Relaxed structures: Pb7S4Se3

In Pb7S4Se3, one Se atom in 9 (site 2 of 2) was replaced by P, Cl or As. All runs used one cell of 42 atoms, in which the atoms and the lattice relaxed.

Pb7S4Se3 (C2/m), relaxed in r2SCAN:
{"group": "C2/m", "cell": {"a": 7.421, "b": 4.286, "c": 24.617, "beta": 95.81}, "sites": [["Pb", "2a", 0, 0, 0], ["Pb", "4i", 0.0709, 0.5, 0.7128], ["Pb", "4i", 0.1418, 0, 0.4255], ["Pb", "4i", 0.2163, 0.5, 0.1488], ["S", "4i", 0.0727, 0, 0.2179], ["S", "4i", 0.2146, 0, 0.6436], ["Se", "2d", 0, 0.5, 0.5], ["Se", "4i", 0.1418, 0.5, 0.9257]]}

Pb7S4Se3 (C2/m), relaxed in PBEsol:
{"group": "C2/m", "cell": {"a": 7.327, "b": 4.234, "c": 24.326, "beta": 95.81}, "sites": [["Pb", "2a", 0, 0, 0], ["Pb", "4i", 0.0709, 0.5, 0.7128], ["Pb", "4i", 0.1417, 0, 0.4254], ["Pb", "4i", 0.2165, 0.5, 0.1491], ["S", "4i", 0.0728, 0, 0.218], ["S", "4i", 0.2146, 0, 0.6437], ["Se", "2d", 0, 0.5, 0.5], ["Se", "4i", 0.1418, 0.5, 0.9255]]}

Pb7S4Se3 (C2/m), relaxed in r2SCAN+rVV10:
{"group": "C2/m", "cell": {"a": 7.378, "b": 4.262, "c": 24.478, "beta": 95.8}, "sites": [["Pb", "2a", 0, 0, 0], ["Pb", "4i", 0.0709, 0.5, 0.7128], ["Pb", "4i", 0.1418, 0, 0.4255], ["Pb", "4i", 0.2164, 0.5, 0.1489], ["S", "4i", 0.0727, 0, 0.2179], ["S", "4i", 0.2146, 0, 0.6436], ["Se", "2d", 0, 0.5, 0.5], ["Se", "4i", 0.1418, 0.5, 0.9256]]}

P substituting for Se (site 2 of 2) in Pb7S4Se3 (C2/m), 1 in 9, relaxed in r2SCAN:
{"group": "C2/m", "cell": {"a": 7.403, "b": 12.748, "c": 24.663, "beta": 95.88}, "sites": [["P", "2c", 0, 0, 0.5], ["Pb", "2b", 0, 0.5, 0], ["Pb", "4g", 0, 0.1659, 0], ["Pb", "4i", 0.0734, 0, 0.7108], ["Pb", "4i", 0.1588, 0.5, 0.4296], ["Pb", "4i", 0.215, 0, 0.15], ["Pb", "8j", 0.0736, 0.3337, 0.7101], ["Pb", "8j", 0.1326, 0.1588, 0.4294], ["Pb", "8j", 0.214, 0.3329, 0.1499], ["S", "4i", 0.068, 0.5, 0.2186], ["S", "4i", 0.2181, 0.5, 0.6436], ["S", "8j", 0.0757, 0.1691, 0.2182], ["S", "8j", 0.2125, 0.1636, 0.6431], ["Se", "4h", 0, 0.3325, 0.5], ["Se", "4i", 0.1413, 0, 0.9261], ["Se", "8j", 0.142, 0.3335, 0.9251]]}

P substituting for Se (site 2 of 2) in Pb7S4Se3 (C2/m), 1 in 9, relaxed in PBEsol:
{"group": "C2/m", "cell": {"a": 7.316, "b": 12.579, "c": 24.382, "beta": 95.84}, "sites": [["P", "2c", 0, 0, 0.5], ["Pb", "2b", 0, 0.5, 0], ["Pb", "4g", 0, 0.1664, 0], ["Pb", "4i", 0.0724, 0, 0.7109], ["Pb", "4i", 0.158, 0.5, 0.4295], ["Pb", "4i", 0.2155, 0, 0.1503], ["Pb", "8j", 0.0722, 0.3335, 0.7099], ["Pb", "8j", 0.1337, 0.1591, 0.4291], ["Pb", "8j", 0.2153, 0.3332, 0.1502], ["S", "4i", 0.0703, 0.5, 0.2187], ["S", "4i", 0.2158, 0.5, 0.6433], ["S", "8j", 0.0742, 0.1679, 0.2184], ["S", "8j", 0.2139, 0.1651, 0.6431], ["Se", "4h", 0, 0.3328, 0.5], ["Se", "4i", 0.1414, 0, 0.9256], ["Se", "8j", 0.142, 0.3334, 0.9252]]}

P substituting for Se (site 2 of 2) in Pb7S4Se3 (C2/m), 1 in 9, relaxed in HSE06:
{"group": "C2/m", "cell": {"a": 7.391, "b": 12.822, "c": 24.437, "beta": 95.67}, "sites": [["P", "2c", 0, 0, 0.5], ["Pb", "2b", 0, 0.5, 0], ["Pb", "4g", 0, 0.166, 0], ["Pb", "4i", 0.0705, 0, 0.7107], ["Pb", "4i", 0.16, 0.5, 0.4296], ["Pb", "4i", 0.2171, 0, 0.1501], ["Pb", "8j", 0.07, 0.3333, 0.7099], ["Pb", "8j", 0.135, 0.1583, 0.4294], ["Pb", "8j", 0.2163, 0.333, 0.1502], ["S", "4i", 0.0685, 0.5, 0.2183], ["S", "4i", 0.22, 0.5, 0.6434], ["S", "8j", 0.0745, 0.1687, 0.2183], ["S", "8j", 0.212, 0.1644, 0.6433], ["Se", "4h", 0, 0.3333, 0.5], ["Se", "4i", 0.142, 0, 0.9259], ["Se", "8j", 0.1419, 0.3334, 0.9252]]}

Cl substituting for Se (site 2 of 2) in Pb7S4Se3 (C2/m), 1 in 9, relaxed in r2SCAN:
{"group": "C2/m", "cell": {"a": 7.461, "b": 12.83, "c": 24.671, "beta": 96.15}, "sites": [["Cl", "2c", 0, 0, 0.5], ["Pb", "2b", 0, 0.5, 0], ["Pb", "4g", 0, 0.1673, 0], ["Pb", "4i", 0.0723, 0, 0.7157], ["Pb", "4i", 0.1291, 0.5, 0.4232], ["Pb", "4i", 0.2151, 0, 0.1478], ["Pb", "8j", 0.0718, 0.3333, 0.7146], ["Pb", "8j", 0.147, 0.1725, 0.423], ["Pb", "8j", 0.2156, 0.3335, 0.1476], ["S", "4i", 0.0779, 0.5, 0.2186], ["S", "4i", 0.2057, 0.5, 0.6427], ["S", "8j", 0.0702, 0.1639, 0.2185], ["S", "8j", 0.2185, 0.1708, 0.6426], ["Se", "4h", 0, 0.3331, 0.5], ["Se", "4i", 0.1419, 0, 0.9249], ["Se", "8j", 0.1419, 0.3333, 0.9258]]}

Cl substituting for Se (site 2 of 2) in Pb7S4Se3 (C2/m), 1 in 9, relaxed in PBEsol:
{"group": "C2/m", "cell": {"a": 7.363, "b": 12.672, "c": 24.384, "beta": 96.14}, "sites": [["Cl", "2c", 0, 0, 0.5], ["Pb", "2b", 0, 0.5, 0], ["Pb", "4g", 0, 0.1667, 0], ["Pb", "4i", 0.0719, 0, 0.7148], ["Pb", "4i", 0.1301, 0.5, 0.4232], ["Pb", "4i", 0.216, 0, 0.148], ["Pb", "8j", 0.0717, 0.3332, 0.7147], ["Pb", "8j", 0.1465, 0.172, 0.423], ["Pb", "8j", 0.2156, 0.3332, 0.148], ["S", "4i", 0.0762, 0.5, 0.2184], ["S", "4i", 0.2094, 0.5, 0.6429], ["S", "8j", 0.0712, 0.1651, 0.2184], ["S", "8j", 0.2167, 0.1692, 0.6429], ["Se", "4h", 0, 0.3332, 0.5], ["Se", "4i", 0.1416, 0, 0.9252], ["Se", "8j", 0.1419, 0.3334, 0.9256]]}

Cl substituting for Se (site 2 of 2) in Pb7S4Se3 (C2/m), 1 in 9, relaxed in HSE06:
{"group": "C2/m", "cell": {"a": 7.423, "b": 12.822, "c": 24.747, "beta": 95.88}, "sites": [["Cl", "2c", 0, 0, 0.5], ["Pb", "2b", 0, 0.5, 0], ["Pb", "4g", 0, 0.1674, 0], ["Pb", "4i", 0.0721, 0, 0.7163], ["Pb", "4i", 0.1282, 0.5, 0.4229], ["Pb", "4i", 0.2153, 0, 0.1475], ["Pb", "8j", 0.0715, 0.3333, 0.7147], ["Pb", "8j", 0.1474, 0.1731, 0.4229], ["Pb", "8j", 0.2161, 0.3336, 0.1475], ["S", "4i", 0.0779, 0.5, 0.2184], ["S", "4i", 0.2055, 0.5, 0.6428], ["S", "8j", 0.0699, 0.1638, 0.2183], ["S", "8j", 0.2188, 0.171, 0.6427], ["Se", "4h", 0, 0.3332, 0.5], ["Se", "4i", 0.142, 0, 0.9249], ["Se", "8j", 0.1419, 0.3332, 0.9259]]}

As substituting for Se (site 2 of 2) in Pb7S4Se3 (C2/m), 1 in 9, relaxed in r2SCAN:
{"group": "C2/m", "cell": {"a": 7.39, "b": 12.817, "c": 24.64, "beta": 95.64}, "sites": [["As", "2c", 0, 0, 0.5], ["Pb", "2b", 0, 0.5, 0], ["Pb", "4g", 0, 0.166, 0], ["Pb", "4i", 0.071, 0, 0.7113], ["Pb", "4i", 0.1533, 0.5, 0.4283], ["Pb", "4i", 0.2167, 0, 0.1495], ["Pb", "8j", 0.0707, 0.3333, 0.7111], ["Pb", "8j", 0.1377, 0.1609, 0.428], ["Pb", "8j", 0.2159, 0.3332, 0.1496], ["S", "4i", 0.0687, 0.5, 0.2176], ["S", "4i", 0.2206, 0.5, 0.6442], ["S", "8j", 0.074, 0.1687, 0.2178], ["S", "8j", 0.2125, 0.165, 0.6442], ["Se", "4h", 0, 0.3332, 0.5], ["Se", "4i", 0.1419, 0, 0.9261], ["Se", "8j", 0.142, 0.3334, 0.9254]]}

As substituting for Se (site 2 of 2) in Pb7S4Se3 (C2/m), 1 in 9, relaxed in PBEsol:
{"group": "C2/m", "cell": {"a": 7.304, "b": 12.667, "c": 24.33, "beta": 95.5}, "sites": [["As", "2c", 0, 0, 0.5], ["Pb", "2b", 0, 0.5, 0], ["Pb", "4g", 0, 0.1665, 0], ["Pb", "4i", 0.0715, 0, 0.7113], ["Pb", "4i", 0.1518, 0.5, 0.428], ["Pb", "4i", 0.216, 0, 0.1499], ["Pb", "8j", 0.0709, 0.3335, 0.711], ["Pb", "8j", 0.1377, 0.1619, 0.4276], ["Pb", "8j", 0.2161, 0.3333, 0.1498], ["S", "4i", 0.0706, 0.5, 0.2179], ["S", "4i", 0.218, 0.5, 0.6442], ["S", "8j", 0.0728, 0.1672, 0.2179], ["S", "8j", 0.2142, 0.166, 0.644], ["Se", "4h", 0, 0.3332, 0.5], ["Se", "4i", 0.1423, 0, 0.9255], ["Se", "8j", 0.1419, 0.3333, 0.9255]]}

As substituting for Se (site 2 of 2) in Pb7S4Se3 (C2/m), 1 in 9, relaxed in r2SCAN+rVV10:
{"group": "C2/m", "cell": {"a": 7.349, "b": 12.737, "c": 24.506, "beta": 95.65}, "sites": [["As", "2c", 0, 0, 0.5], ["Pb", "2b", 0, 0.5, 0], ["Pb", "4g", 0, 0.1663, 0], ["Pb", "4i", 0.0713, 0, 0.7114], ["Pb", "4i", 0.1527, 0.5, 0.4282], ["Pb", "4i", 0.2162, 0, 0.1496], ["Pb", "8j", 0.0709, 0.3334, 0.7109], ["Pb", "8j", 0.1374, 0.1614, 0.428], ["Pb", "8j", 0.216, 0.3333, 0.1497], ["S", "4i", 0.0697, 0.5, 0.2178], ["S", "4i", 0.2188, 0.5, 0.6442], ["S", "8j", 0.0737, 0.168, 0.2179], ["S", "8j", 0.2132, 0.1652, 0.6441], ["Se", "4h", 0, 0.3331, 0.5], ["Se", "4i", 0.142, 0, 0.9259], ["Se", "8j", 0.1419, 0.3334, 0.9254]]}

As substituting for Se (site 2 of 2) in Pb7S4Se3 (C2/m), 1 in 9, relaxed in HSE06:
{"group": "C2/m", "cell": {"a": 7.397, "b": 12.837, "c": 24.482, "beta": 95.66}, "sites": [["As", "2c", 0, 0, 0.5], ["Pb", "2b", 0, 0.5, 0], ["Pb", "4g", 0, 0.166, 0], ["Pb", "4i", 0.0704, 0, 0.711], ["Pb", "4i", 0.1536, 0.5, 0.4282], ["Pb", "4i", 0.2173, 0, 0.1497], ["Pb", "8j", 0.0701, 0.3331, 0.711], ["Pb", "8j", 0.1377, 0.1611, 0.428], ["Pb", "8j", 0.2162, 0.3331, 0.1498], ["S", "4i", 0.0686, 0.5, 0.2176], ["S", "4i", 0.2209, 0.5, 0.6441], ["S", "8j", 0.0742, 0.1686, 0.2179], ["S", "8j", 0.212, 0.1644, 0.6442], ["Se", "4h", 0, 0.3335, 0.5], ["Se", "4i", 0.142, 0, 0.9261], ["Se", "8j", 0.142, 0.3335, 0.9254]]}
